Relaxed structures: Sr2Al7Si

One point defect at a time was put into Sr2Al7Si: Al vacancy (site 4 of 5); Sr interstitial. The perfect cell has 40 atoms. Its lattice was held, and the atoms relaxed.

Sr2Al7Si (P-4m2), relaxed in r2SCAN:
{"group": "P-4m2", "cell": {"a": 4.481, "c": 10.934}, "sites": [["Al", "1a", 0, 0, 0], ["Al", "1b", 0.5, 0.5, 0], ["Al", "1c", 0.5, 0.5, 0.5], ["Al", "2g", 0, 0.5, 0.6249], ["Al", "2g", 0, 0.5, 0.8649], ["Si", "1d", 0, 0, 0.5], ["Sr", "2g", 0, 0.5, 0.2551]]}

Sr2Al7Si (P-4m2), relaxed in r2SCAN+D4:
{"group": "P-4m2", "cell": {"a": 4.466, "c": 10.899}, "sites": [["Al", "1a", 0, 0, 0], ["Al", "1b", 0.5, 0.5, 0], ["Al", "1c", 0.5, 0.5, 0.5], ["Al", "2g", 0, 0.5, 0.625], ["Al", "2g", 0, 0.5, 0.8648], ["Si", "1d", 0, 0, 0.5], ["Sr", "2g", 0, 0.5, 0.2551]]}

A neutral Al vacancy (site 4 of 5) in Sr2Al7Si (P-4m2), 40-atom cell, relaxed in r2SCAN:
39
Lattice="0 8.961 0 -8.961 0 0 4.4805 4.4805 10.9342" pbc="T T T"
Al -6.722 4.481 1.492
Al -2.239 4.481 1.492
Al -6.722 8.961 1.492
Al -2.239 8.961 1.492
Sr 0 2.24 2.687
Sr -4.481 6.721 2.735
Sr -4.481 2.24 2.835
Sr 0 6.721 2.861
Al -6.743 4.396 4.132
Al -2.218 4.396 4.132
Al -6.743 9.046 4.132
Al -2.218 9.046 4.132
Si -4.481 4.529 5.434
Al -6.695 6.721 5.433
Al -2.266 6.721 5.433
Si -4.481 8.912 5.434
Si 0 4.377 5.494
Si 0 9.064 5.494
Al -1.664 11.201 5.711
Al 1.664 11.201 5.711
Al -4.481 11.201 6.674
Al 0 6.721 6.789
Al -4.481 6.721 6.856
Sr -2.232 4.489 8.136
Sr 2.232 4.489 8.136
Sr -2.232 8.952 8.136
Sr 2.232 8.952 8.136
Al 0 11.201 9.311
Al 0 6.721 9.44
Al -4.481 11.201 9.379
Al -4.481 6.721 9.47
Al -2.218 6.721 10.931
Al 2.218 6.721 10.931
Al -4.481 9.001 10.923
Al 0 9.006 10.919
Al -2.22 11.201 10.913
Al 2.22 11.201 10.913
Al -4.481 13.401 10.923
Al 0 13.396 10.919

A neutral Al vacancy (site 4 of 5) in Sr2Al7Si (P-4m2), 40-atom cell, relaxed in PBEsol:
39
Lattice="0 8.8823 0 -8.8823 0 0 4.4411 4.4411 10.8994" pbc="T T T"
Al -6.643 2.221 0.008
Al -2.239 2.221 0.008
Al -6.652 4.455 1.497
Al -2.23 4.455 1.497
Al -6.652 8.869 1.497
Al -2.23 8.869 1.497
Sr 0 2.221 2.694
Sr -4.441 2.221 2.801
Sr -4.441 6.662 2.754
Sr 0 6.662 2.847
Al -6.679 4.322 4.125
Al -2.203 4.322 4.125
Al -6.679 9.001 4.125
Al -2.203 9.001 4.125
Si -4.441 4.494 5.419
Al -6.646 6.662 5.405
Al -2.236 6.662 5.405
Si -4.441 8.829 5.419
Si 0 4.377 5.49
Si 0 8.947 5.49
Al -1.589 11.103 5.783
Al 1.589 11.103 5.783
Al -4.441 11.103 6.633
Al -4.441 6.662 6.841
Al 0 6.662 6.8
Sr -2.235 4.476 8.114
Sr 2.235 4.476 8.114
Sr -2.235 8.848 8.114
Sr 2.235 8.848 8.114
Al 0 11.103 9.101
Al -4.441 11.103 9.323
Al -4.441 6.662 9.441
Al 0 6.662 9.417
Al 0 8.969 10.849
Al -2.171 11.103 10.838
Al 2.171 11.103 10.838
Al 0 13.237 10.849
Al -4.441 8.929 10.896
Al -4.441 13.276 10.896

A neutral Al vacancy (site 4 of 5) in Sr2Al7Si (P-4m2), 40-atom cell, relaxed in r2SCAN+D4:
39
Lattice="0 8.9325 0 -8.9325 0 0 4.4663 4.4663 10.8994" pbc="T T T"
Al -6.699 4.468 1.488
Al -2.234 4.468 1.488
Al -6.699 8.931 1.488
Al -2.234 8.931 1.488
Sr 0 2.233 2.68
Sr -4.466 6.699 2.731
Sr -4.466 2.233 2.826
Sr 0 6.699 2.85
Al -6.721 4.378 4.119
Al -2.212 4.378 4.119
Al -6.721 9.021 4.119
Al -2.212 9.021 4.119
Si -4.466 4.516 5.417
Al -6.674 6.699 5.414
Al -2.259 6.699 5.414
Si -4.466 8.882 5.417
Si 0 4.367 5.478
Si 0 9.032 5.478
Al -1.652 11.166 5.704
Al 1.652 11.166 5.704
Al -4.466 11.166 6.652
Al -4.466 6.699 6.836
Al 0 6.699 6.77
Sr -2.228 4.478 8.11
Sr 2.228 4.478 8.11
Sr -2.228 8.921 8.11
Sr 2.228 8.921 8.11
Al -4.466 11.166 9.346
Al 0 11.166 9.259
Al -4.466 6.699 9.44
Al 0 6.699 9.408
Al -2.21 6.699 10.897
Al 2.21 6.699 10.897
Al -4.466 8.974 10.889
Al 0 8.982 10.879
Al -2.208 11.166 10.873
Al 2.208 11.166 10.873
Al 0 13.349 10.879
Al -4.466 13.358 10.889

A neutral Sr interstitial in Sr2Al7Si (P-4m2), 40-atom cell, relaxed in r2SCAN:
41
Lattice="0 8.961 0 -8.961 0 0 4.4805 4.4805 10.9342" pbc="T T T"
Al -0.055 0.046 0.041
Al -6.834 4.596 1.252
Al -2.237 4.596 1.253
Sr -4.537 2.594 1.505
Al -6.747 9.066 1.541
Al -2.325 9.066 1.542
Sr -4.536 6.675 2.633
Sr -0.056 2.236 2.703
Sr -0.055 6.684 2.73
Al -6.745 4.33 3.896
Al -2.329 4.329 3.897
Sr -4.533 1.757 4.046
Al -6.868 8.793 4.212
Al -2.196 8.792 4.213
Si -4.539 4.527 5.303
Si -0.054 4.47 5.342
Al -6.687 6.456 5.386
Al -2.384 6.456 5.386
Si -4.531 8.29 5.402
Si -0.052 9.16 5.529
Al -2.102 11.2 5.503
Al 1.995 11.201 5.503
Al -0.055 6.757 6.685
Al -4.535 11.399 6.847
Al -4.536 6.432 6.87
Al -0.054 11.376 6.894
Sr -2.372 8.983 7.97
Sr 2.263 8.983 7.968
Sr -2.245 4.539 8.152
Sr 2.136 4.539 8.153
Al -4.536 6.65 9.357
Al -0.055 6.801 9.367
Al -4.536 11.315 9.409
Al -0.055 11.397 9.383
Al -4.536 8.982 10.723
Al -0.054 9.276 10.655
Al -2.473 6.749 10.797
Al 2.362 6.748 10.798
Al -0.055 4.471 10.904
Al -2.3 11.379 10.87
Al 2.191 11.378 10.87

A neutral Sr interstitial in Sr2Al7Si (P-4m2), 40-atom cell, relaxed in r2SCAN+D4:
41
Lattice="0 8.9325 0 -8.9325 0 0 4.4663 4.4663 10.8994" pbc="T T T"
Al -0.055 0.044 0.042
Al -6.812 4.584 1.247
Al -2.23 4.584 1.248
Sr -4.522 2.59 1.503
Al -6.725 9.038 1.541
Al -2.319 9.039 1.541
Sr -4.521 6.655 2.624
Sr -0.055 2.23 2.692
Sr -0.055 6.662 2.722
Al -6.722 4.313 3.878
Al -2.319 4.313 3.879
Sr -4.52 1.748 4.029
Al -6.849 8.762 4.199
Al -2.19 8.761 4.199
Si -4.521 4.51 5.285
Si -0.053 4.458 5.323
Al -6.665 6.432 5.369
Al -2.377 6.432 5.37
Si -4.519 8.267 5.39
Si -0.053 9.137 5.514
Al -2.095 11.163 5.484
Al 1.987 11.164 5.484
Al -0.055 6.738 6.663
Al -4.521 11.356 6.823
Al -4.522 6.41 6.852
Al -0.054 11.343 6.875
Sr -2.363 8.954 7.947
Sr 2.254 8.954 7.946
Sr -2.239 4.523 8.125
Sr 2.13 4.523 8.125
Al -4.522 6.628 9.329
Al -0.054 6.779 9.334
Al -4.521 11.278 9.376
Al -0.054 11.363 9.354
Al -0.054 9.246 10.618
Al -4.521 8.954 10.688
Al -2.462 6.725 10.762
Al 2.351 6.726 10.763
Al -2.293 11.345 10.835
Al 2.185 11.345 10.836
Al -0.055 4.462 10.87
